Crystal record: Li2Mg2SbBi (P4mm)

The starting structure is a calculated one from the Open Quantum Materials Database.

The geometry is from HSE06 (VASP, 520 eV cutoff) under symmetry constraints. Values from r2SCAN (VASP) and the machine-learned potential PET-OMat-S follow a separate relaxation.

Computing times, on virtual CPUs of a shared Intel Xeon server
Method | k-points | One run
HSE06 (VASP) | 5×5×3 | not given
r2SCAN (VASP) | 6×6×4 | not given
SCAN (VASP) | 6×6×4 | not given
TASK (GPAW) | 6×6×4 | 85 s on 2 CPUs
DD-r2SCANH (VASP) | 3×3×2 | not given
PET-OMat-S | n/a | under 1 s on 1 CPU
One run is the wall time to compute the 6-atom cell from scratch, at fixed geometry with those k-points, plus any analysis of its bands, orbitals and charges, which differs between methods. One run of DD-r2SCANH (VASP) leaves out the run for its permittivity. Semilocal runs correct the energies, forces and stresses of HSE06 (VASP) for a coarse k-mesh, and a single run's time leaves them out.

Spin-orbit coupling is left out of the properties listed below, though the crystal holds Bi and Sb.

The crystal is tetragonal (P4mm). Its primitive cell in JSON:
{"lattice_angstrom": [[4.5258, 0.0, 0.0], [0.0, 4.5258, 0.0], [0.0, 0.0, 7.2184]], "species": ["Li", "Li", "Mg", "Mg", "Sb", "Bi"], "fractional": [[0.0, 0.0, 0.0034], [0.5, 0.5, 0.2922], [0.5, 0.0, 0.6567], [0.0, 0.5, 0.6567], [0.5, 0.5, 0.9042], [0.0, 0.0, 0.3987]]}

At 0 K, PBEsol in the program VASP finds no imaginary vibration at the zone centre, though PET-OMat-S finds it unstable, with imaginary vibration in a supercell of 48 atoms (down to 26i cm⁻¹).

Band gap (eV): HSE06 gives 0.95, r2SCAN gives 0.95
Formation energy (eV/atom): HSE06 gives −0.532, r2SCAN gives −0.545, PET-OMat-S gives −0.409
Volume per atom (Å³): HSE06 gives 24.64, r2SCAN gives 24.79, PET-OMat-S gives 25.08
Bulk modulus (GPa): PET-OMat-S gives 24
Harmonic-mean electron mass (m_e): r2SCAN gives 0.740

In HSE06 the gap is indirect. TASK in the program GPAW disagrees on the band gap, giving 1.53 eV. Local-orbital PBEsol+D3 in the program SIESTA disagrees on the band gap, giving 0.37 eV.